Relaxed structures: In2Se

In In2Se, one In atom in 18 was replaced by Cd or Pb. All runs used one cell of 27 atoms, in which the atoms and the lattice relaxed.

Cd substituting for In in In2Se (P-3m1), 1 in 18, relaxed in r2SCAN (VASP):
{"group": "R3m", "cell": {"a": 12.442, "c": 16.468}, "sites": [["Cd", "3a", 0, 0, 0.9903], ["In", "3a", 0, 0, 0.3263], ["In", "3a", 0, 0, 0.6603], ["In", "9b", 0.2114, 0.1057, 0.1151], ["In", "9b", 0.2216, 0.1108, 0.7865], ["In", "9b", 0.2219, 0.111, 0.4521], ["In", "18c", 0.0001, 0.3321, 0.993], ["Se", "9b", 0.109, 0.5545, 0.5553], ["Se", "9b", 0.1097, 0.5549, 0.8898], ["Se", "9b", 0.1103, 0.2207, 0.5561]]}

Cd substituting for In in In2Se (P-3m1), 1 in 18, relaxed in PBEsol (GPAW):
{"group": "R3m", "cell": {"a": 12.194, "c": 16.314}, "sites": [["Cd", "3a", 0, 0, 0.9888], ["In", "3a", 0, 0, 0.3275], ["In", "3a", 0, 0, 0.6607], ["In", "9b", 0.2109, 0.1054, 0.1148], ["In", "9b", 0.2219, 0.1109, 0.7856], ["In", "9b", 0.222, 0.4441, 0.1181], ["In", "18c", 0.0014, 0.3344, 0.6605], ["Se", "9b", 0.1091, 0.5546, 0.5554], ["Se", "9b", 0.1098, 0.5549, 0.8906], ["Se", "9b", 0.1106, 0.2213, 0.5557]]}

Pb substituting for In in In2Se (P-3m1), 1 in 18, relaxed in r2SCAN (VASP):
{"group": "R3m", "cell": {"a": 12.534, "c": 16.603}, "sites": [["In", "3a", 0, 0, 0.3305], ["In", "3a", 0, 0, 0.6582], ["In", "9b", 0.211, 0.1055, 0.1218], ["In", "9b", 0.2203, 0.4406, 0.4492], ["In", "9b", 0.2207, 0.4414, 0.121], ["In", "18c", 0.0056, 0.3382, 0.6587], ["Pb", "3a", 0, 0, 0.9928], ["Se", "9b", 0.0969, 0.5485, 0.5454], ["Se", "9b", 0.1077, 0.5538, 0.8973], ["Se", "9b", 0.1099, 0.2197, 0.5541]]}

Pb substituting for In in In2Se (P-3m1), 1 in 18, relaxed in PBEsol (GPAW):
{"group": "R3m", "cell": {"a": 12.101, "c": 16.726}, "sites": [["In", "3a", 0, 0, 0.3317], ["In", "3a", 0, 0, 0.6585], ["In", "9b", 0.2094, 0.1047, 0.1225], ["In", "9b", 0.2201, 0.4402, 0.4474], ["In", "9b", 0.2204, 0.4407, 0.1196], ["In", "18c", 0.008, 0.339, 0.6602], ["Pb", "3a", 0, 0, 0.9904], ["Se", "9b", 0.1014, 0.5507, 0.5456], ["Se", "9b", 0.108, 0.554, 0.8967], ["Se", "9b", 0.1106, 0.2213, 0.5543]]}
